Crystal record: CoIr2Pd3 (R32)

This crystal was modelled from CoNi2Cu3 (R32; itself made from NiCu by substitution) by replacing Cu by Pd, then replacing Ni by Ir.

Method
We optimised the atoms and lattice with plane-wave PBEsol in our DFT code, keeping the symmetry. We then ran r2SCAN (GPAW) on the result. For comparison we relaxed it with the machine-learned potential SevenNet-0.

Computing times, on virtual CPUs of a shared Intel Xeon server
Method | k-points | One run
PBEsol (our DFT code) | 10×10×10 | 4.3 min on 1 CPU
r2SCAN (GPAW) | 10×10×10 | not given
HSE06 (our DFT code) | 8×8×8 | 3.4 min on 12 CPUs
SevenNet-0 | n/a | under 1 s on 1 CPU
PBEsol+DMFT (w2dynamics) | 12×12×12 | not given
One run is the wall time to compute the 6-atom cell from scratch, at fixed geometry with those k-points, plus any analysis of its bands, orbitals and charges, which differs between methods. DMFT's k-points and times are for primitive cells, which can have fewer atoms, and one run covers its bands and all the iterations of its loop.

The density of states is a broadened average over interpolated bands, and can be 20% or more from the value at the Fermi level itself. Bulk CoIr2Pd3 was computed with parallel spins. At its relaxed geometry under PBEsol, the lower of two antiparallel starts ends about 30 meV per magnetic atom higher, and no other order was tried.

Structure
{"space_group": "R32 (No. 155, hexagonal axes)", "abc_angstrom": [4.639, 4.639, 13.304], "angles": [90, 90, 120], "sites": [["Co", "3b", 0, 0, 0.5], ["Ir", "6c", 0, 0, 0.167], ["Pd", "9d", 0, 0.6651, 0]]}

Stability
At 0 K, SevenNet-0 finds no imaginary vibration in a supercell of 48 atoms. In PBEsol it is unstable against its elements.

Properties
Formation energy (eV/atom): PBEsol gives 0.162, SevenNet-0 gives 0.095
Spin moment per atom (μB): PBEsol gives 0.44, r2SCAN gives 0.70
Volume per atom (Å³): PBEsol gives 13.78, SevenNet-0 gives 14.28
Bulk modulus (GPa): SevenNet-0 gives 215
Density of states at E_F (states/eV per atom): PBEsol gives 1.60, r2SCAN gives 1.15

It has no band gap in PBEsol, and the states at the Fermi level are mainly Ir d, Pd d and Co d. Dynamical mean-field theory (PBEsol+DMFT in w2dynamics; U = 7.3 eV and J = 0.88 eV on Co d; U = 5.1 eV and J = 0.7 eV on Pd d) describes the paramagnet at 600 K. Such results depend on U and J. The paramagnet is a metal whose quasiparticles are damped, so its mass enhancement is rough. It has a mass enhancement of 1.9 and unscreened d moments of up to 1.2 μB.